Relaxed structures: Si2CGe

Films of Si2CGe with (100) faces were cut to different thicknesses. Each has the bulk's composition, and bare surfaces. Indices refer to the conventional cell of the ordered crystal (Pmn21). The in-plane lattice was held at the bulk's, and all atoms relaxed.

The (100) surface of Si2CGe (Pmn21), 10.2 Å film, relaxed in PBEsol (VASP):
24
Lattice="7.1456 0 0 0 4.8669 0 0 0 21.463" pbc="T T F"
Ge 4.514 0.132 5.901
C 0.62 4.733 6.839
Si 2.343 4.178 6.853
Si 6.28 3.729 7.003
Ge 2.657 2.181 7.964
Si 4.848 1.275 8.073
Si 0.607 1.015 8.271
C 6.386 2.368 8.325
Si 2.346 3.911 9.702
C 0.646 4.782 9.9
Si 6.434 3.392 9.964
Ge 4.522 4.805 9.984
Si 0.712 0.959 11.499
Ge 2.624 2.371 11.479
C 6.5 2.349 11.563
Si 4.799 1.478 11.761
C 0.76 4.801 13.138
Si 6.539 3.448 13.192
Si 2.297 3.708 13.39
Ge 4.489 4.614 13.499
Si 0.865 1.296 14.459
Si 4.802 1.745 14.61
C 6.525 2.3 14.624
Ge 2.631 2.565 15.562
